UTi2 (Fd-3m)

This crystal was derived from UMn2 (Fd-3m) by replacing Mn by Ti.

VASP relaxed the cell in PBEsol, with PBE PAW potentials (Ti_sv, U), a 500 eV cutoff, Gaussian smearing of 0.1 eV. That geometry also served for the hybrid HSE06 (our DFT code). A copy was also relaxed with the machine-learned potential SevenNet-l3i5.

Computing times, on virtual CPUs of a shared AMD EPYC server
Method | k-points | One run
PBEsol (VASP) | 10×10×10 | not given
r2SCAN (our DFT code) | 10×10×10 | 27 s on 1 CPU
HSE06 (our DFT code) | 8×8×8 | 3.7 min on 8 CPUs
HSE03 (our DFT code) | 8×8×8 | 3.6 min on 8 CPUs
SevenNet-l3i5 | n/a | under 1 s on 1 CPU
One run is the wall time to compute the 6-atom cell from scratch, at fixed geometry with those k-points, plus any analysis of its bands, orbitals and charges, which differs between methods.

Spin-orbit coupling is left out of the properties listed below, though it is strong in a 5f shell. Spin-orbit coupling splits 5f bands by about 1 eV, so the gaps, masses and densities of states of a method without it are rough. PBEsol: Without a Hubbard U, the 5f levels lie too near the Fermi level, and PBEsol's volumes for magnetic 5f compounds are typically 4 to 5% below the measured ones. HSE06: A partly filled 5f shell can settle in one of several states, which need not be the lowest, nor the same in every cell. HSE06 tends to make a metal's bands too wide and its moments too large, so a GGA is often nearer to measurement. The density of states is a broadened average over interpolated bands, and can be 20% or more from the value at the Fermi level itself.

{"space_group": "Fd-3m (No. 227, origin choice 1)", "abc_angstrom": [7.519, 7.519, 7.519], "angles": [90, 90, 90], "sites": [["Ti", "16d", 0.125, 0.125, 0.625], ["U", "8a", 0, 0, 0]]}

At 0 K, r2SCAN in our DFT code finds no imaginary vibration at the zone centre, though SevenNet-l3i5 finds it unstable, with imaginary vibration at the zone centre (down to 77i cm⁻¹). In PBEsol it is unstable against its elements.

Property | Method and value
Formation energy (eV/atom) | PBEsol gives 0.341, SevenNet-l3i5 gives 0.257
Volume per atom (Å³) | PBEsol gives 17.72, SevenNet-l3i5 gives 20.10
Density of states at E_F (states/eV per atom) | PBEsol gives 2.11, HSE06 gives 1.17

It has no band gap in PBEsol, and the states at the Fermi level are mainly U f and Ti d. It has none in HSE06 or HSE03 either.